Trigonal BiSb5Ni6 from first principles

BiSb5Ni6 was built from BiPd (P63/mmc) by replacing Pd by Ni, then replacing 83.3% of the Bi by Sb in an ordered pattern.

We optimised the atoms and lattice with plane-wave PBEsol in VASP, keeping the symmetry. For comparison we relaxed it with the machine-learned potential SevenNet-l3i5.

Computing times, on virtual CPUs of a shared server
Method | k-points | One run
PBEsol (VASP) | 6×6×6 | 2.6 min on 2 CPUs
SevenNet-l3i5 | n/a | under 1 s on 1 CPU
One run is the wall time to compute the 12-atom cell from scratch, at fixed geometry with those k-points, plus any analysis of its bands, orbitals and charges, which differs between methods.

The density of states is a broadened average over interpolated bands, and can be 20% or more from the value at the Fermi level itself. The properties listed below are for a state with no moment on Ni.

The crystal is trigonal (R32). Its primitive cell in POSCAR format:
BiSb5Ni6
1.0
3.9452 0 5.1007
-1.9726 3.4167 5.1007
-1.9726 -3.4167 5.1007
Ni Sb Bi
6 5 1
Direct
0.1743 0.1564 0.1666
0.4898 0.4999 0.5077
0.8332 0.841 0.8231
0.0001 0.0102 0.9923
0.3436 0.3257 0.3334
0.659 0.6668 0.6769
0.0812 0.4188 0.75
0.4167 0.7478 0.0855
0.7522 0.0833 0.4145
0.5824 0.2491 0.9157
0.2509 0.9176 0.5843
0.9167 0.5833 0.25

Property | PBEsol | SevenNet-l3i5
Formation energy (eV/atom) | −0.273 | −0.241
Volume per atom (Å³) | 17.19 | 17.89
Bulk modulus (GPa) | n/a | 106
Density of states within 0.4 eV of E_F (states/eV per atom) | 0.55 | n/a

It has no band gap in PBEsol, and the states at the Fermi level are mainly Ni d.

At 0 K, SevenNet-l3i5 finds no imaginary vibration at the zone centre. Its PBEsol energy of mixing from BiNi and SbNi in the P63/mmc structure is +4 meV/atom.